Relaxed structures from a DFT study of Zn on Ta's site in SrBi2Ta2O9 (Cmc21)

They can include metastable forms and reference structures, such as a clean host or a free molecule. Learned potentials proposed many of the starting structures, and made any amorphous part.

A periodic cell (Bi16O72Sr8Ta15Zn, charge +3), relaxed in r2SCAN:
112
Lattice="0 0 -11.1166 0 11.1055 -5.5583 12.5713 -2.7764 0" pbc="T T T"
O 10.449 8.376 -15.467
O 1.702 8.496 -15.317
O 6.281 8.426 -15.042
O 8.63 4.398 -14.085
O 0.04 6.706 -14.125
O 3.944 7.37 -14.073
Ta 10.498 4.136 -13.98
Ta 2.068 7.071 -13.987
Sr 12.452 6.9 -13.917
Bi 5.044 4.009 -13.495
Bi 4.974 9.526 -13.464
Bi 7.513 6.801 -13.433
O 2.132 5.391 -12.924
O 10.581 2.689 -12.673
O 10.318 8.209 -12.703
O 1.744 2.678 -12.592
O 10.839 5.471 -12.597
O 1.676 8.173 -12.512
O 6.322 2.68 -12.303
O 6.274 5.439 -12.266
O 6.273 8.234 -12.277
O 3.956 3.775 -11.386
O 8.599 1.041 -11.312
Ta 2.15 4.303 -11.345
O 12.531 7.175 -11.298
Ta 10.431 1.344 -11.196
Sr 0.025 1.421 -11.164
O 0.096 4.321 -11.22
O 8.577 6.493 -11.217
Ta 10.44 6.916 -11.184
O 3.953 9.213 -11.207
Ta 2.102 9.728 -11.195
Sr 12.51 4.146 -11.138
Bi 5.039 1.508 -10.913
Bi 7.503 -1.248 -10.7
Bi 7.527 4.346 -10.728
Bi 4.894 7.155 -10.672
O 2.256 0.231 -10.25
O 2.226 5.807 -10.145
O 10.463 2.792 -9.885
O 10.461 8.39 -9.925
O 10.825 0.002 -9.835
O 10.828 5.572 -9.809
O 1.632 8.419 -9.768
O 1.658 3.103 -9.668
O 6.21 0.094 -9.534
O 6.267 2.798 -9.487
O 6.306 8.343 -9.503
O 6.119 5.48 -9.391
O 3.85 2.667 -8.818
O 8.558 -1.021 -8.537
Zn 1.785 0.838 -8.55
O 2.502 2.72 -8.492
O 12.553 3.907 -8.534
O 8.582 4.507 -8.493
Ta 2.046 6.976 -8.465
O 3.928 7.357 -8.515
Ta 10.426 -1.414 -8.412
Sr 12.402 1.441 -8.426
Ta 10.428 4.182 -8.414
Sr 12.55 6.974 -8.414
O 12.462 -1.621 -8.348
Bi 7.536 1.113 -8.007
Bi 5.351 4.024 -7.905
Bi 7.569 6.828 -7.882
Bi 4.967 9.487 -7.918
O 2.057 5.345 -7.368
O 2.26 -0.271 -7.162
O 10.493 8.266 -7.159
O 10.5 2.715 -7.087
O 10.746 -0.044 -7.028
O 10.868 5.506 -7.046
O 1.671 8.193 -7.004
O 6.249 -0.098 -6.723
O 6.373 2.638 -6.743
O 6.272 5.486 -6.705
O 6.319 8.246 -6.718
O 3.938 3.807 -6.231
O 0.199 4.22 -5.867
O 8.614 6.61 -5.802
O 3.947 9.255 -5.788
Sr 12.511 4.157 -5.656
Ta 2.137 4.335 -5.662
Ta 10.477 6.937 -5.654
Ta 2.095 9.737 -5.693
O 0.004 9.972 -5.712
Sr 12.554 -1.397 -5.625
O 8.546 1.058 -5.639
Ta 10.352 1.339 -5.648
Bi 7.505 -1.299 -5.155
Bi 5.067 1.486 -5.119
Bi 4.996 7.138 -5.114
Bi 7.603 4.314 -5.031
O 2.236 5.779 -4.535
O 2.111 0.127 -4.446
O 1.944 2.846 -4.416
O 10.881 0.04 -4.286
O 10.579 2.782 -4.348
O 10.819 5.57 -4.276
O 6.25 0.036 -3.966
O 6.313 2.844 -3.966
O 6.299 5.64 -3.92
O 8.619 -1.026 -2.959
O 0.035 1.222 -2.996
Ta 10.474 -1.368 -2.874
Ta 2.142 1.391 -2.882
Sr 12.565 1.354 -2.859
O 4.007 1.707 -2.928
Bi 7.544 1.171 -2.411
O 2.13 -0.194 -1.771
O 10.871 -0.041 -1.488
O 6.224 -0.057 -1.167

A periodic cell (Bi16O72Sr8Ta15Zn, atomic moments summing to 0.9 μB), relaxed in r2SCAN:
112
Lattice="0 0 -11.1166 0 11.1055 -5.5583 12.5713 -2.7764 0" pbc="T T T"
O 10.408 8.407 -15.557
O 1.702 8.414 -15.369
O 6.304 8.44 -15.097
O 8.656 4.511 -14.159
O 0.01 6.704 -14.08
O 3.957 7.343 -14.059
Ta 10.516 4.157 -14.01
Sr 12.567 6.943 -13.967
Ta 2.097 6.984 -13.939
Bi 5.012 4.043 -13.533
Bi 7.562 6.771 -13.491
Bi 4.998 9.514 -13.508
O 10.463 2.661 -12.77
O 2.108 5.417 -12.82
O 10.306 8.18 -12.775
O 1.682 2.663 -12.61
O 10.877 5.47 -12.619
O 1.655 8.216 -12.549
O 6.296 2.679 -12.344
O 6.292 5.448 -12.319
O 6.31 8.244 -12.327
O 3.969 3.776 -11.43
O 8.614 1.001 -11.331
O 0.004 4.386 -11.302
O 8.616 6.45 -11.272
O 12.523 7.202 -11.29
O 3.958 9.281 -11.327
Ta 2.112 9.765 -11.287
Sr 0.018 1.385 -11.172
Ta 10.464 1.358 -11.228
Ta 2.11 4.099 -11.2
Sr 12.57 4.129 -11.181
Ta 10.474 6.918 -11.224
Bi 5.048 1.552 -10.952
Bi 7.555 -1.184 -10.703
Bi 7.541 4.365 -10.703
Bi 5.001 7.151 -10.728
O 2.225 0.082 -10.177
O 10.443 2.847 -9.981
O 2.158 5.662 -10.034
O 10.418 8.415 -9.996
O 10.846 0.045 -9.843
O 1.767 2.865 -9.819
O 10.879 5.585 -9.83
O 1.678 8.393 -9.822
O 6.225 0.136 -9.587
O 6.32 8.425 -9.563
O 6.163 2.828 -9.513
O 6.251 5.628 -9.495
Zn 1.859 1.159 -8.664
O 8.571 -0.969 -8.614
O 0.011 6.62 -8.553
O 3.959 7.349 -8.562
O 12.424 -1.637 -8.467
Sr 0.025 4.11 -8.453
Ta 10.483 4.156 -8.455
O 8.628 4.514 -8.534
Ta 2.086 6.963 -8.498
Ta 10.435 -1.41 -8.447
Sr 0.012 9.722 -8.443
Bi 7.446 1.263 -8.042
Bi 7.589 6.821 -7.955
Bi 4.993 9.518 -7.96
Bi 5.064 4.155 -7.914
O 3.336 2.18 -7.528
O 2.204 5.39 -7.257
O 2.071 -0.241 -7.245
O 10.502 2.661 -7.188
O 10.458 8.22 -7.235
O 10.901 5.465 -7.07
O 1.653 8.184 -7.058
O 10.78 -0.093 -7.037
O 2.138 2.643 -7.018
O 6.231 -0.046 -6.79
O 6.256 2.72 -6.785
O 6.302 5.52 -6.761
O 6.323 8.248 -6.787
O 0.154 4.258 -5.885
O 3.965 9.25 -5.852
O 8.643 6.537 -5.819
O 12.569 7.193 -5.767
O 8.606 1.07 -5.689
Ta 10.433 1.347 -5.689
Sr 0.048 1.407 -5.686
Sr 12.562 4.126 -5.655
Ta 10.499 6.926 -5.689
Ta 2.11 9.678 -5.69
O 4.046 3.956 -5.632
Ta 2.186 4.299 -5.584
Bi 7.522 -1.187 -5.205
Bi 5.039 1.638 -5.164
Bi 5.055 7.134 -5.186
Bi 7.589 4.356 -5.146
O 2.137 0.147 -4.482
O 10.585 2.829 -4.427
O 2.098 5.764 -4.437
O 10.915 0.053 -4.297
O 1.78 2.874 -4.29
O 10.881 5.6 -4.301
O 6.267 0.116 -4.009
O 6.347 2.879 -3.957
O 6.325 5.675 -3.978
O 8.635 -0.977 -3.022
O 0.009 1.141 -3.013
Ta 10.488 -1.375 -2.912
Ta 2.116 1.382 -2.896
O 3.969 1.78 -2.935
Sr 0.009 4.156 -2.844
Bi 7.56 1.21 -2.458
O 2.135 -0.189 -1.766
O 10.879 -0.082 -1.502
O 6.224 -0.022 -1.216

A periodic cell (Bi36O162Sr18Ta35Zn, charge -3), relaxed in r2SCAN:
252
Lattice="12.5713 8.3291 0 12.5713 -8.3291 0 0 0 -16.6749" pbc="T T T"
Sr 12.64 -6.935 -16.648
Bi 7.536 -1.216 -16.307
Bi 17.617 -1.224 -16.3
Bi 20.141 1.575 -16.252
Bi 7.538 4.324 -16.323
Bi 17.59 4.348 -16.304
Bi 4.914 1.568 -16.114
O 22.897 0.1 -15.554
O 10.434 -2.667 -15.546
O 14.699 -2.656 -15.531
O 2.129 0.038 -15.534
O 14.69 2.845 -15.515
O 10.455 2.866 -15.526
O 10.827 -5.467 -15.381
O 14.28 -5.446 -15.414
O 10.888 0.064 -15.391
O 14.248 0.065 -15.395
O 10.882 5.627 -15.384
O 14.257 5.579 -15.405
O 6.282 -2.673 -15.112
O 18.876 -2.658 -15.135
O 6.277 0.078 -15.089
O 18.868 0.105 -15.104
O 6.339 2.884 -15.098
O 18.831 2.887 -15.105
O 12.39 -7.201 -14.086
O 12.569 -1.661 -14.081
O 8.633 -0.987 -14.097
O 16.513 -0.973 -14.108
O 4.151 1.829 -14.064
O 21.136 1.837 -14.137
O 12.57 3.905 -14.081
O 8.633 4.558 -14.097
O 16.515 4.556 -14.105
Sr 12.608 -4.233 -13.97
Ta 10.478 -1.386 -14.009
Ta 14.67 -1.378 -14.006
Zn 2.211 1.412 -13.978
Sr 12.57 1.402 -13.983
Ta 23.038 1.377 -13.987
Ta 10.483 4.193 -14.007
Ta 14.666 4.181 -14.007
Sr 12.658 7.012 -13.976
Bi 17.524 -4.458 -13.529
Bi 7.556 -4.359 -13.522
Bi 20.11 -1.594 -13.506
Bi 5.025 -1.547 -13.51
Bi 7.543 1.214 -13.524
Bi 17.597 1.21 -13.526
O 10.432 -2.863 -12.744
O 14.704 -2.815 -12.705
O 2.063 -0.126 -12.67
O 22.913 -0.109 -12.736
O 10.449 2.694 -12.744
O 14.69 2.684 -12.747
O 10.815 -5.614 -12.589
O 14.23 -5.538 -12.57
O 10.888 -0.058 -12.617
O 14.244 -0.042 -12.624
O 10.884 5.493 -12.61
O 14.264 5.463 -12.596
O 6.296 -2.859 -12.318
O 18.847 -2.851 -12.285
O 6.281 -0.091 -12.315
O 18.869 -0.085 -12.329
O 6.325 2.694 -12.293
O 18.838 2.688 -12.322
Sr 12.633 -6.959 -11.287
O 16.543 -4.565 -11.286
O 8.603 -4.545 -11.302
Ta 14.673 -4.24 -11.272
O 12.532 -3.896 -11.267
O 3.971 -1.794 -11.306
O 21.192 -1.817 -11.293
Ta 2.123 -1.362 -11.272
O 8.631 0.989 -11.327
O 16.513 0.993 -11.335
O 12.566 1.647 -11.298
O 12.535 7.17 -11.268
Ta 10.467 -4.178 -11.223
Sr 12.583 -1.408 -11.204
Ta 10.477 1.377 -11.232
Ta 14.669 1.374 -11.234
Sr 12.572 4.167 -11.191
Ta 10.47 6.926 -11.223
Bi 17.62 -1.237 -10.766
Bi 5.034 1.562 -10.752
Bi 7.531 4.344 -10.77
Bi 17.598 4.354 -10.753
Bi 7.55 -1.22 -10.744
Bi 20.11 1.569 -10.741
O 10.42 -2.685 -9.957
O 23.003 0.078 -9.958
O 14.691 2.845 -9.959
O 10.442 2.852 -9.957
O 14.648 -2.694 -9.941
O 2.111 0.042 -9.898
O 10.874 -5.496 -9.828
O 14.261 -5.503 -9.811
O 10.879 0.056 -9.836
O 14.259 0.055 -9.842
O 10.857 5.594 -9.822
O 14.24 5.577 -9.829
O 18.875 0.079 -9.555
O 6.304 -2.69 -9.544
O 18.832 -2.701 -9.533
O 6.272 0.082 -9.549
O 6.298 2.856 -9.537
O 18.837 2.863 -9.544
O 12.563 -7.193 -8.516
Ta 10.48 -6.928 -8.459
Ta 14.667 -6.929 -8.45
O 12.555 -1.629 -8.51
Ta 10.468 -1.375 -8.45
Ta 14.675 -1.394 -8.474
O 8.619 -0.99 -8.544
O 16.52 -1.005 -8.549
O 3.946 1.771 -8.536
O 21.197 1.78 -8.547
O 12.558 3.903 -8.508
Ta 14.666 4.198 -8.47
O 8.614 4.545 -8.509
O 16.523 4.55 -8.543
Sr 12.581 -4.149 -8.442
Sr 12.577 1.395 -8.422
Ta 10.461 4.176 -8.443
Sr 12.582 6.947 -8.447
Bi 7.54 -4.352 -7.968
Bi 17.601 -4.35 -7.976
Bi 5.032 -1.575 -7.963
Bi 20.113 -1.583 -7.967
Bi 7.537 1.208 -7.971
Bi 17.597 1.193 -7.969
O 10.445 -2.861 -7.186
O 14.684 -2.853 -7.172
O 2.109 -0.067 -7.151
O 23.024 -0.085 -7.186
O 10.443 2.686 -7.181
O 14.674 2.699 -7.185
O 10.879 -5.612 -7.054
O 10.866 -0.056 -7.053
O 14.26 -0.053 -7.067
O 10.879 5.493 -7.052
O 14.265 5.501 -7.057
O 14.254 -5.609 -7.048
O 6.299 -2.876 -6.771
O 18.834 -2.874 -6.768
O 6.264 -0.094 -6.775
O 18.873 -0.102 -6.774
O 6.297 2.682 -6.771
O 18.843 2.673 -6.775
O 8.628 -4.56 -5.773
O 16.513 -4.553 -5.774
O 3.944 -1.779 -5.773
O 21.198 -1.774 -5.774
O 8.614 1.001 -5.77
O 16.521 1.004 -5.782
Ta 10.477 -4.178 -5.673
Ta 14.667 -4.179 -5.673
O 12.567 -3.913 -5.747
Sr 12.579 -1.391 -5.656
Ta 10.463 1.376 -5.67
Ta 14.67 1.375 -5.686
O 12.56 1.631 -5.745
Sr 12.577 4.149 -5.654
Ta 10.474 6.932 -5.673
Ta 14.666 6.93 -5.67
O 12.568 7.186 -5.743
Sr 12.573 -6.954 -5.649
Bi 7.539 -1.202 -5.173
Bi 17.598 -1.209 -5.179
Bi 5.022 1.566 -5.185
Bi 20.113 1.566 -5.186
Bi 7.532 4.338 -5.181
Bi 17.596 4.339 -5.179
O 10.454 -2.69 -4.417
O 14.684 -2.697 -4.407
O 2.113 0.075 -4.4
O 23.028 0.091 -4.416
O 14.675 2.85 -4.408
O 10.445 2.859 -4.408
O 10.884 -5.489 -4.272
O 14.26 -5.497 -4.279
O 10.874 0.059 -4.279
O 14.263 0.056 -4.29
O 10.877 5.612 -4.275
O 14.258 5.603 -4.282
O 6.292 -2.679 -3.994
O 18.842 -2.676 -3.999
O 6.261 0.101 -3.995
O 18.869 0.1 -3.996
O 6.291 2.869 -4.001
O 18.845 2.869 -3.998
O 12.572 -7.189 -2.98
O 12.566 -1.63 -2.978
O 8.626 -1.017 -3.014
O 16.518 -1.002 -3.001
O 3.943 1.766 -3.01
O 21.207 1.779 -3.001
O 12.561 3.902 -2.978
O 16.517 4.537 -3.004
O 8.624 4.551 -2.998
Ta 10.486 -6.929 -2.881
Ta 14.664 -6.931 -2.885
Sr 12.582 -4.149 -2.853
Ta 10.47 -1.38 -2.896
Ta 14.669 -1.382 -2.889
Sr 12.577 1.393 -2.879
Ta 10.474 4.18 -2.89
Ta 14.665 4.183 -2.886
Sr 12.577 6.949 -2.852
Bi 17.592 -4.362 -2.368
Bi 7.547 -4.346 -2.395
Bi 5.029 -1.558 -2.392
Bi 20.118 -1.57 -2.403
Bi 7.519 1.234 -2.377
Bi 17.604 1.214 -2.397
O 23.019 -0.107 -1.657
O 10.45 -2.868 -1.646
O 14.668 -2.843 -1.637
O 2.111 -0.098 -1.646
O 10.444 2.687 -1.631
O 14.683 2.691 -1.626
O 10.89 -5.627 -1.483
O 14.279 -5.603 -1.506
O 10.873 -0.062 -1.498
O 14.259 -0.051 -1.504
O 10.884 5.481 -1.497
O 14.246 5.481 -1.514
O 6.297 -2.883 -1.21
O 18.835 -2.866 -1.215
O 6.301 -0.141 -1.231
O 18.864 -0.109 -1.22
O 6.311 2.699 -1.211
O 18.841 2.682 -1.216
O 21.202 -1.799 -0.262
O 8.62 -4.544 -0.238
O 16.546 -4.527 -0.203
O 12.556 -3.903 -0.196
O 3.961 -1.788 -0.228
O 8.628 1 -0.204
O 16.514 1.006 -0.221
O 12.566 1.644 -0.195
O 12.55 7.202 -0.178
Ta 10.48 -4.18 -0.105
Ta 14.678 -4.2 -0.067
Ta 2.114 -1.363 -0.074
Sr 12.579 -1.402 -0.089
Ta 23.042 -1.385 -0.107
Ta 10.477 1.378 -0.111
Ta 14.667 1.375 -0.114
Sr 12.577 4.165 -0.087

A periodic cell (Bi36O162Sr18Ta35Zn, charge -1), relaxed in r2SCAN:
252
Lattice="12.5713 8.3291 0 12.5713 -8.3291 0 0 0 -16.6749" pbc="T T T"
Bi 5.053 1.549 -16.488
Bi 7.532 -1.2 -16.277
Bi 17.593 -1.176 -16.289
Bi 20.141 1.584 -16.272
Bi 17.598 4.35 -16.326
Bi 7.497 4.362 -16.244
O 2.196 0.04 -15.643
O 22.959 0.09 -15.551
O 10.446 -2.685 -15.537
O 14.73 -2.679 -15.533
O 10.447 2.859 -15.525
O 14.686 2.857 -15.535
O 10.868 -5.482 -15.389
O 14.327 -5.469 -15.42
O 10.894 0.052 -15.393
O 14.258 0.064 -15.395
O 10.879 5.615 -15.389
O 14.261 5.592 -15.401
O 6.281 -2.674 -15.11
O 18.837 -2.644 -15.08
O 6.238 0.125 -15.138
O 18.873 0.122 -15.095
O 6.127 2.849 -15.077
O 18.847 2.897 -15.107
Zn 1.979 1.23 -14.157
O 12.591 -1.676 -14.088
O 8.629 -1.004 -14.129
O 16.522 -0.953 -14.115
O 21.175 1.828 -14.148
O 12.563 3.908 -14.094
O 8.616 4.546 -14.109
O 16.51 4.56 -14.102
O 12.459 -7.178 -14.048
Sr 12.663 -4.23 -13.997
Ta 10.479 -1.386 -14.018
Ta 14.676 -1.376 -14.017
Sr 12.574 1.397 -13.984
Ta 23.048 1.376 -14.008
Ta 10.473 4.182 -14.008
Ta 14.659 4.173 -14.006
Sr 12.604 6.963 -13.972
Bi 7.535 -4.344 -13.55
Bi 4.974 -1.594 -13.507
Bi 20.126 -1.537 -13.489
Bi 17.598 1.226 -13.512
Bi 7.471 1.252 -13.544
Bi 17.524 -4.246 -13.442
O 3.395 2.213 -13.093
O 2.04 -0.218 -12.751
O 22.928 -0.113 -12.762
O 14.69 2.655 -12.774
O 10.492 -2.862 -12.735
O 14.776 -2.829 -12.724
O 10.455 2.694 -12.747
O 10.827 -5.625 -12.6
O 14.662 -5.593 -12.566
O 10.886 -0.067 -12.625
O 14.25 -0.068 -12.611
O 14.246 5.429 -12.583
O 10.875 5.494 -12.618
O 6.28 -2.863 -12.337
O 18.844 -2.825 -12.29
O 6.21 -0.054 -12.349
O 18.872 -0.076 -12.315
O 6.239 2.706 -12.339
O 18.859 2.697 -12.324
O 12.697 -4.045 -11.429
O 8.614 1 -11.359
Sr 12.689 -6.928 -11.281
O 8.633 -4.504 -11.262
O 3.954 -1.811 -11.331
O 21.187 -1.802 -11.31
Ta 2.108 -1.365 -11.284
O 16.512 1.001 -11.331
O 12.562 1.638 -11.307
O 12.528 7.189 -11.271
Ta 10.468 -4.203 -11.246
Sr 12.572 -1.412 -11.213
Ta 10.462 1.369 -11.241
Ta 14.661 1.374 -11.235
Sr 12.558 4.159 -11.191
Ta 10.478 6.94 -11.227
O 16.613 -4.366 -11.148
Ta 14.743 -4.088 -11.143
Bi 7.509 -1.194 -10.77
Bi 4.989 1.613 -10.756
Bi 17.608 -1.205 -10.73
Bi 20.118 1.571 -10.729
Bi 17.593 4.343 -10.749
Bi 7.557 4.37 -10.714
O 10.605 -2.722 -9.97
O 2.135 0.098 -9.967
O 23.002 0.094 -9.975
O 10.431 2.845 -9.964
O 14.678 2.866 -9.981
O 10.935 -5.496 -9.852
O 14.637 -2.612 -9.942
O 10.876 0.046 -9.853
O 14.318 -5.454 -9.797
O 14.26 0.075 -9.82
O 10.848 5.601 -9.836
O 14.232 5.599 -9.825
O 6.292 -2.68 -9.559
O 6.252 0.1 -9.565
O 18.845 -2.671 -9.523
O 18.881 0.105 -9.543
O 6.316 2.867 -9.524
O 18.847 2.873 -9.541
O 8.63 -1.049 -8.617
O 21.223 1.81 -8.571
O 8.61 4.554 -8.551
O 12.583 -7.185 -8.545
Ta 10.501 -6.92 -8.469
O 12.576 -1.608 -8.475
Ta 10.479 -1.382 -8.46
O 16.521 -0.981 -8.526
O 3.957 1.78 -8.491
O 12.543 3.909 -8.52
Ta 10.467 4.176 -8.451
Ta 14.663 4.204 -8.481
O 16.518 4.545 -8.55
Sr 12.574 -4.142 -8.404
Ta 14.67 -1.33 -8.405
Ta 2.112 1.399 -8.446
Sr 12.556 1.404 -8.425
Sr 12.576 6.952 -8.447
Bi 7.55 -4.334 -7.976
Bi 17.609 -4.334 -7.975
Bi 5.022 -1.563 -7.982
Bi 7.517 1.223 -7.991
Bi 17.601 1.232 -7.957
Bi 20.12 -1.551 -7.948
O 10.44 -2.866 -7.195
O 14.701 -2.859 -7.193
O 2.109 -0.096 -7.199
O 23.036 -0.076 -7.198
O 10.431 2.691 -7.185
O 14.656 2.694 -7.2
O 10.889 -5.606 -7.061
O 10.844 -0.059 -7.065
O 10.863 5.497 -7.061
O 14.257 5.492 -7.056
O 14.255 -5.616 -7.042
O 14.251 -0.037 -7.033
O 6.296 -2.865 -6.78
O 18.847 -2.862 -6.761
O 6.269 -0.099 -6.786
O 18.872 -0.08 -6.767
O 6.308 2.684 -6.772
O 18.852 2.695 -6.768
O 8.627 -4.557 -5.775
O 16.52 -4.553 -5.757
O 3.946 -1.78 -5.778
O 21.195 -1.762 -5.775
O 8.605 0.996 -5.765
O 16.518 1.023 -5.782
Ta 10.475 -4.178 -5.67
Ta 14.671 -4.178 -5.67
O 12.567 -3.901 -5.747
Ta 10.451 1.377 -5.673
Ta 14.67 1.406 -5.668
O 12.551 1.637 -5.733
Sr 12.566 4.156 -5.658
Ta 10.476 6.937 -5.676
Ta 14.672 6.927 -5.678
O 12.565 7.185 -5.748
Sr 12.571 -6.952 -5.643
Sr 12.56 -1.381 -5.635
Bi 7.536 -1.214 -5.206
Bi 17.605 -1.202 -5.182
Bi 5.031 1.578 -5.192
Bi 20.124 1.571 -5.182
Bi 7.551 4.347 -5.185
Bi 17.607 4.337 -5.201
O 2.12 0.11 -4.451
O 10.434 -2.684 -4.416
O 14.682 -2.678 -4.424
O 23.022 0.093 -4.416
O 10.416 2.861 -4.412
O 14.689 2.885 -4.421
O 10.881 -5.488 -4.272
O 14.262 -5.486 -4.274
O 10.851 0.061 -4.276
O 14.273 0.077 -4.278
O 10.865 5.613 -4.283
O 14.261 5.623 -4.275
O 6.3 -2.688 -4.008
O 18.853 -2.672 -3.994
O 6.283 0.098 -4.006
O 18.876 0.102 -3.99
O 6.312 2.87 -3.995
O 18.845 2.87 -3.991
O 12.565 -7.2 -2.976
O 12.555 -1.619 -2.984
O 8.612 -0.99 -2.975
O 16.526 -1.011 -2.992
O 3.947 1.775 -2.98
O 21.205 1.79 -2.999
O 12.557 3.896 -3.001
O 8.622 4.555 -2.992
O 16.512 4.577 -2.982
Ta 10.481 -6.931 -2.884
Sr 12.585 -4.149 -2.852
Ta 10.468 -1.381 -2.889
Ta 14.675 -1.381 -2.89
Ta 2.098 1.388 -2.897
Sr 12.566 1.384 -2.873
Ta 10.472 4.172 -2.896
Ta 14.659 4.184 -2.889
Sr 12.563 6.946 -2.868
Bi 7.556 1.19 -2.454
Bi 7.552 -4.343 -2.404
Bi 17.581 -4.303 -2.431
Bi 5 -1.6 -2.423
Bi 20.124 -1.578 -2.392
Bi 17.617 1.211 -2.401
O 14.657 -2.852 -1.651
O 2.115 -0.143 -1.705
O 10.456 -2.873 -1.642
O 22.993 -0.108 -1.646
O 10.452 2.685 -1.63
O 14.69 2.683 -1.644
O 10.893 -5.629 -1.485
O 14.26 -5.629 -1.507
O 10.87 -0.066 -1.493
O 14.263 -0.057 -1.501
O 10.884 5.483 -1.502
O 14.204 5.459 -1.513
O 6.305 -2.86 -1.224
O 18.844 -2.889 -1.216
O 18.875 -0.102 -1.209
O 6.233 -0.043 -1.208
O 6.28 2.662 -1.242
O 18.844 2.695 -1.213
O 16.541 -4.541 -0.312
O 3.947 -1.844 -0.288
O 8.632 -4.552 -0.224
O 12.575 -3.916 -0.185
O 21.198 -1.85 -0.211
O 8.622 0.995 -0.207
O 16.519 0.999 -0.205
O 12.569 1.634 -0.193
O 12.552 7.195 -0.184
Ta 10.488 -4.184 -0.106
Ta 14.688 -4.215 -0.088
Sr 12.589 -1.409 -0.094
Ta 10.468 1.372 -0.111
Ta 14.667 1.376 -0.118
Sr 12.563 4.147 -0.082
Ta 10.474 6.923 -0.116
Ta 14.674 6.922 -0.121
Sr 12.617 -6.945 -0.034
